Relaxed structures: Ag2AlAsS4

Biaxial strain was applied to Ag2AlAsS4 in the (001) plane. Positive strain is tensile. Indices refer to the conventional cell of the ordered crystal (P1). The atoms and the rest of the lattice relaxed, so that the only stress is the imposed one.

Ag2AlAsS4 (P1), relaxed in HISS (doubtful: this method may have relaxed the cell to another structure than the given one):
8
Lattice="-0.0783 -5.0399 0.0635 -6.3301 -0.1211 0.0994 -2.1062 -2.5452 -5.4653" pbc="T T T"
Ag -8.382 -7.675 -5.279
S -6.653 -4.111 -4.199
S -3.79 -6.156 -3.991
Ag -5.691 -2.31 -2.752
As -2.678 -4.736 -2.597
S -1.596 -1.312 -1.402
S -4.255 -3.938 -1.186
Al -3.032 -2.431 0.013

Ag2AlAsS4 (P1), +0.8% biaxial strain in the (001) plane, relaxed in PBEsol:
8
Lattice="0.0228 -5.0652 0.0048 -6.0119 -0.0005 -0.0117 -2.0498 -2.5824 -5.5319" pbc="T T T"
Ag -2.028 -2.539 -5.426
S -6.368 -3.998 -4.351
S -3.575 -6.161 -4.139
As -2.392 -4.676 -2.774
Ag -5.363 -2.332 -2.798
S -1.378 -1.304 -1.514
S -4.097 -3.916 -1.271
Al -2.85 -2.418 -0.116

Ag2AlAsS4 (P1), +1.6% biaxial strain in the (001) plane, relaxed in PBEsol:
8
Lattice="0.0232 -5.1051 0.0107 -6.0596 -0.0005 -0.0235 -2.0772 -2.5953 -5.4826" pbc="T T T"
Ag -2.049 -2.563 -5.386
S -6.425 -4.012 -4.316
S -3.613 -6.205 -4.108
Ag -5.402 -2.344 -2.776
As -2.423 -4.721 -2.748
S -1.402 -1.313 -1.502
S -4.129 -3.937 -1.259
Al -2.875 -2.435 -0.112

Ag2AlAsS4 (P1), +1.6% biaxial strain in the (001) plane, relaxed in HISS (doubtful: the result may have an error that comes from the set-up or the analysis):
8
Lattice="-0.0869 -5.1412 0.1299 -6.4432 -0.1315 0.1814 -2.0889 -2.5342 -5.4117" pbc="T T T"
Ag -8.476 -2.68 -5.203
S -6.804 -4.096 -4.036
S -3.807 -6.114 -3.916
Ag -5.326 -2.494 -2.914
As -2.719 -4.804 -2.379
S -1.751 -1.342 -1.294
S -4.364 -4.011 -1.044
Al -3.195 -2.427 0.12

Ag2AlAsS4 (P1), +2.4% biaxial strain in the (001) plane, relaxed in PBEsol:
8
Lattice="0.0234 -5.1452 0.0222 -6.1074 -0.0005 -0.0341 -2.103 -2.6025 -5.4312" pbc="T T T"
Ag -2.072 -2.583 -5.35
S -6.484 -4.016 -4.276
S -3.65 -6.241 -4.072
Ag -5.428 -2.356 -2.754
As -2.453 -4.765 -2.711
S -1.428 -1.324 -1.491
S -4.162 -3.959 -1.239
Al -2.903 -2.448 -0.104

Ag2AlAsS4 (P1), +2.4% biaxial strain in the (001) plane, relaxed in HISS (doubtful: the result may have an error that comes from the set-up or the analysis):
8
Lattice="-0.0882 -5.1818 0.1394 -6.4939 -0.1323 0.1918 -2.1023 -2.547 -5.3714" pbc="T T T"
Ag -8.559 -2.708 -5.128
S -6.849 -4.105 -3.997
S -3.843 -6.147 -3.88
Ag -5.328 -2.525 -2.904
As -2.743 -4.845 -2.346
S -1.78 -1.347 -1.275
S -4.388 -4.04 -1.022
Al -3.228 -2.44 0.127

Ag2AlAsS4 (P1), +2.4% biaxial strain in the (001) plane, other dimensions held, relaxed in PBEsol:
8
Lattice="0.0232 -5.1456 -0.0002 -6.1074 -0.0005 -0.0002 -2.0715 -2.6289 -5.5801" pbc="T T T"
Ag -2.042 -7.713 -5.495
S -6.491 -4.045 -4.401
S -3.627 -6.235 -4.179
Ag -5.362 -2.451 -2.876
As -2.435 -4.786 -2.762
S -1.422 -1.327 -1.503
S -4.136 -3.961 -1.258
Al -2.915 -2.428 -0.089

Ag2AlAsS4 (P1), +2.4% biaxial strain in the (001) plane, other dimensions held, relaxed in HISS (doubtful: the result may have an error that comes from the set-up or the analysis):
8
Lattice="-0.0863 -5.1811 0.0729 -6.4931 -0.1322 0.1028 -2.1649 -2.6123 -5.4561" pbc="T T T"
Ag -8.629 -2.795 -5.318
S -6.886 -4.157 -4.168
S -3.892 -6.198 -4.002
Ag -5.419 -2.582 -2.987
As -2.783 -4.86 -2.492
S -1.767 -1.337 -1.346
S -4.383 -4.039 -1.113
Al -3.204 -2.45 0.053
